Relaxed structures: Ga3Al9O17N

A second N atom was put on O sites at different distances from the first, in N-doped GaAl3O6. All runs used one cell of 30 atoms, in which the atoms and the lattice relaxed.

Ga3Al9O17N (P1), spin-polarized, relaxed in PBEsol:
30
Lattice="-1.3528 2.9628 5.5282 -4.6414 1.4827 -5.5662 -5.9943 -4.4456 -0.0366" pbc="T T T"
O -5.099 0.006 -4.154
Ga -9.153 -1.47 -3.855
O -7.255 -1.476 -3.139
O -9.304 -0.003 -2.445
O -3.307 1.484 -2.326
Al -7.469 -2.962 -1.779
Al -7.446 0.002 -1.79
O -5.591 0.004 -1.454
O -5.605 2.946 -1.478
Al -10.681 -0.003 -1.301
Al -4.667 -1.478 -1.174
Al -4.661 1.481 -1.159
O -7.759 -1.466 -0.643
O -1.745 -0.004 -0.609
O -7.764 1.471 -0.64
O -4.176 -1.46 0.519
N -10.216 -0.006 0.488
O -4.185 1.465 0.54
Al -7.367 -1.483 1.078
Al -1.383 0 1.119
Al -7.36 1.483 1.083
O -6.451 -2.966 1.367
O -6.45 -0.003 1.372
Ga -4.529 -0.001 1.714
Ga -4.52 2.954 1.736
O -8.608 -1.486 2.391
O -2.632 -0.002 2.425
O -4.668 1.481 3.16
Al -2.821 1.477 3.784
O -6.956 0.012 4.051

Ga3Al9O16N2 (P1), close pair, spin-polarized, relaxed in PBEsol:
30
Lattice="-1.3669 2.9508 5.5245 -4.6677 1.4825 -5.56 -6.0579 -4.4651 -0.0165" pbc="T T T"
O -5.156 0.003 -4.177
Ga -9.205 -1.468 -3.861
O -7.3 -1.47 -3.137
O -9.379 -0.042 -2.429
N -3.317 1.394 -2.313
Al -7.509 -2.958 -1.778
Al -7.501 -0.015 -1.778
O -5.662 2.956 -1.459
O -5.658 -0.017 -1.429
Al -10.771 -0.029 -1.294
Al -4.714 -1.486 -1.166
Al -4.743 1.474 -1.127
O -7.798 -1.475 -0.625
O -1.772 0.014 -0.615
O -7.817 1.454 -0.64
O -4.224 -1.463 0.53
N -10.277 -0.04 0.498
O -4.271 1.471 0.576
Al -7.425 -1.509 1.097
Al -1.403 0.001 1.127
Al -7.415 1.463 1.084
O -6.499 -2.998 1.379
O -6.51 -0.025 1.397
Ga -4.582 -0.001 1.734
Ga -4.578 2.969 1.775
O -8.656 -1.554 2.405
O -2.664 -0.012 2.424
O -4.711 1.43 3.19
Al -2.853 1.469 3.771
O -7.017 -0.012 4.063

Ga3Al9O16N2 (P1), middle pair, spin-polarized, relaxed in PBEsol:
30
Lattice="-1.3465 2.9706 5.5582 -4.65 1.4852 -5.6032 -5.9978 -4.4575 -0.0445" pbc="T T T"
O -5.089 -0.005 -4.152
Ga -9.153 -1.47 -3.899
O -7.263 -1.474 -3.175
O -9.312 -0.004 -2.476
O -3.318 1.493 -2.348
Al -7.483 -2.943 -1.823
Al -7.456 0.003 -1.8
O -5.593 0.006 -1.47
O -5.617 2.956 -1.485
Al -10.687 -0.005 -1.328
Al -4.678 -1.482 -1.191
Al -4.666 1.485 -1.168
O -7.753 -1.453 -0.669
N -1.746 0 -0.601
O -7.771 1.45 -0.642
O -4.18 -1.456 0.506
N -10.232 -0.003 0.469
O -4.189 1.457 0.532
Al -7.363 -1.491 1.053
Al -7.353 1.488 1.076
Al -1.365 0.001 1.202
O -6.436 -2.963 1.397
O -6.451 -0.006 1.369
Ga -4.538 -0.004 1.717
Ga -4.501 2.961 1.73
O -8.615 -1.493 2.344
O -2.638 -0.006 2.469
O -4.675 1.475 3.167
Al -2.836 1.449 3.798
O -6.959 0.008 4.058

Ga3Al9O16N2 (P1), far pair, spin-polarized, relaxed in PBEsol:
30
Lattice="-1.3518 2.9761 5.5006 -4.697 1.4876 -5.5519 -6.0507 -4.4661 -0.0509" pbc="T T T"
O -5.169 0.002 -4.061
Ga -9.242 -1.487 -3.862
O -7.351 -1.507 -3.161
O -9.396 -0.002 -2.45
O -3.318 1.5 -2.322
Al -7.532 -2.975 -1.787
Al -7.559 0.002 -1.802
N -5.67 0.002 -1.509
O -5.665 2.974 -1.481
Al -10.792 -0.006 -1.329
Al -4.69 -1.518 -1.192
Al -4.688 1.52 -1.176
O -7.852 -1.485 -0.65
O -1.743 -0.008 -0.597
O -7.85 1.494 -0.64
O -4.225 -1.478 0.509
N -10.333 -0.017 0.458
O -4.244 1.488 0.529
Al -7.417 -1.494 1.058
Al -1.382 0.004 1.131
Al -7.421 1.486 1.076
O -6.491 -0.004 1.319
O -6.501 -2.98 1.355
Ga -4.555 0.003 1.68
Ga -4.543 2.969 1.734
O -8.677 -1.49 2.355
O -2.672 0.015 2.389
O -4.678 1.477 3.131
Al -2.83 1.482 3.762
O -7.008 -0.002 4
